Pd2NiSi6 (I4/mmm)

This crystal was modelled from Co2NiSi6 (I4/mmm; itself made from CoSi2 by substitution) by replacing Co by Pd.

How was it computed?
We optimised the atoms and lattice with plane-wave PBEsol in our DFT code, keeping the symmetry. For comparison we relaxed it with the machine-learned potential PET-OMat-S, r2SCAN (our DFT code) and PBE (VASP).

Computing times, on virtual CPUs of a shared Intel Xeon (Granite Rapids) server
Method | k-points | One run
PBEsol (our DFT code) | 8×8×8 | 72 s on 1 CPU
PBE (VASP) | 8×8×8 | not given
r2SCAN (our DFT code) | 8×8×8 | 39 s on 1 CPU
PET-OMat-S | n/a | under 1 s on 1 CPU
One run is the wall time to compute the 9-atom cell from scratch, at fixed geometry with those k-points, plus any analysis of its bands, orbitals and charges, which differs between methods.

The density of states is a broadened average over interpolated bands, and can be 20% or more from the value at the Fermi level itself. PBEsol: This metal's shear constants change too much with the k-mesh or smearing to give. The properties listed below are for a state with no moment on Ni.

Where are the atoms?
{"space_group": "I4/mmm (No. 139)", "abc_angstrom": [3.877, 3.877, 17.824], "angles": [90, 90, 90], "sites": [["Si", "8g", 0, 0.5, 0.075], ["Si", "4d", 0, 0.5, 0.25], ["Pd", "4e", 0, 0, 0.3386], ["Ni", "2a", 0, 0, 0]]}

What does the calculation predict?
Property | PBEsol | PET-OMat-S | r2SCAN | PBE
Formation energy (eV/atom) | −0.335 | −0.248 | −0.209 | −0.242
Volume per atom (Å³) | 14.88 | 15.31 | 14.96 | 15.36
Bulk modulus (GPa) | 146 | n/a | n/a | n/a
Density of states at E_F (states/eV per atom) | 0.32 | n/a | 0.29 | 0.33
Highest phonon at Γ (cm⁻¹) | 355 | 345 | n/a | n/a

It has no band gap in PBEsol.

What is known of its stability?
At 0 K, PET-OMat-S finds almost no stiffness against one strain.